Tetragonal Hf5Ru3 from first principles

This crystal was derived from Ti5Ru3 (P4/mmm) by replacing Ti by Hf.

Method
The geometry is from r2SCAN (our DFT code, 500 eV cutoff) under symmetry constraints. Values from the hybrid HSE06 (our DFT code), PBEsol (our DFT code) and the machine-learned potential PET-OMAD-S follow a separate relaxation.

Computing times, on virtual CPUs of a shared AMD EPYC server
Method | k-points | One run
r2SCAN (our DFT code) | 12×12×3 | 74 s on 1 CPU
r2SCAN (VASP) | 12×12×3 | not given
PBEsol (our DFT code) | 12×12×3 | 46 s on 1 CPU
TPSS (VASP) | 12×12×3 | not given
r2SCAN-L (VASP) | 12×12×3 | not given
HISS (our DFT code) | 10×10×3 | 67 s on 8 CPUs
HSE06 (our DFT code) | 10×10×3 | 1.8 min on 8 CPUs
PET-OMAD-S | n/a | under 1 s on 1 CPU
One run is the wall time to compute the 8-atom cell from scratch, at fixed geometry with those k-points, plus any analysis of its bands, orbitals and charges, which differs between methods.

HSE06 tends to make a metal's bands too wide and its moments too large, so a GGA is often nearer to measurement. The density of states is a broadened average over interpolated bands, and can be 20% or more from the value at the Fermi level itself.

Properties
Property | r2SCAN | HSE06 | PBEsol | PET-OMAD-S
Formation energy (eV/atom) | −0.604 | −0.691 | −0.541 | −0.532
Volume per atom (Å³) | 18.00 | 18.07 | 17.58 | 17.67
Bulk modulus (GPa) | 171 | 173 | 175 | 152
Density of states at E_F (states/eV per atom) | 0.64 | 0.49 | 0.68 | n/a
Shear modulus (GPa) | 90 | 96 | 87 | 77
Debye temperature from elasticity (K) | 323 | 333 | 317 | 298
Highest phonon at Γ (cm⁻¹) | n/a | 215 | 206 | 196

It has no band gap in r2SCAN, and the states at the Fermi level are mainly Hf d and Ru d. It has none in HISS or HSE06 either.

Stability
At 0 K, PBEsol finds no imaginary vibration at the zone centre.

Structure
Tetragonal, P4/mmm (No. 123), with a = 3.241 Å, c = 13.710 Å
Hf 1a (0, 0, 0), 2g (0, 0, 0.2345), 2h (1/2, 1/2, 0.3830)
Ru 1b (0, 0, 1/2), 2h (1/2, 1/2, 0.1169)